Tetragonal LiY2Cu2 from first principles

LiY2Cu2 was built from MgY2Cu2 (P4/mbm) by replacing Mg by Li.

r2SCAN: meta-GGA DFT (our DFT code), gave the structure
HSE06: hybrid DFT (our DFT code), at the r2SCAN geometry
PBEsol: plane-wave DFT (our DFT code), relaxed for itself
PET-OMat-S: machine-learned potential, relaxed for itself

Computing times, on virtual CPUs of a shared Intel Xeon server
Method | k-points | One run
r2SCAN (our DFT code) | 4×4×9 | 86 s on 1 CPU
r2SCAN (GPAW) | 4×4×9 | not given
PBEsol (our DFT code) | 4×4×9 | 54 s on 1 CPU
r2SCAN-L (VASP) | 4×4×9 | not given
r2SCAN+D3(BJ) (our DFT code) | 4×4×9 | 58 s on 1 CPU
HSE06 (our DFT code) | 4×4×9 | 78 s on 6 CPUs
HSE03 (our DFT code) | 4×4×9 | 1.9 min on 6 CPUs
PET-OMat-S | n/a | under 1 s on 1 CPU
One run is the wall time to compute the 10-atom cell from scratch, at fixed geometry with those k-points, plus any analysis of its bands, orbitals and charges, which differs between methods.

HSE06 tends to make a metal's bands too wide and its moments too large, so a GGA is often nearer to measurement. The density of states is a broadened average over interpolated bands, and can be 20% or more from the value at the Fermi level itself.

The crystal is tetragonal (P4/mbm). Its primitive cell in extended XYZ format, in Å:
10
Lattice="7.6516 0 0 0 7.6516 0 0 0 3.6442" pbc="T T T"
Li 0 0 1.822
Li 3.826 3.826 1.822
Cu 2.904 6.729 1.822
Cu 4.748 0.922 1.822
Cu 0.922 2.904 1.822
Cu 6.729 4.748 1.822
Y 1.302 5.127 0
Y 6.35 2.524 0
Y 2.524 1.302 0
Y 5.127 6.35 0

Formation energy (eV/atom): r2SCAN gives −0.151, PBEsol gives −0.138, PET-OMat-S gives −0.178
Volume per atom (Å³): r2SCAN gives 21.34, PBEsol gives 20.56, PET-OMat-S gives 21.27
Bulk modulus (GPa): PBEsol gives 59, PET-OMat-S gives 56
Density of states at E_F (states/eV per atom): r2SCAN gives 0.82, HSE06 gives 0.73, PBEsol gives 0.82

It has no band gap in r2SCAN. It has none in HSE06 or HSE03 either.

At 0 K, PBEsol finds no imaginary vibration at the zone centre.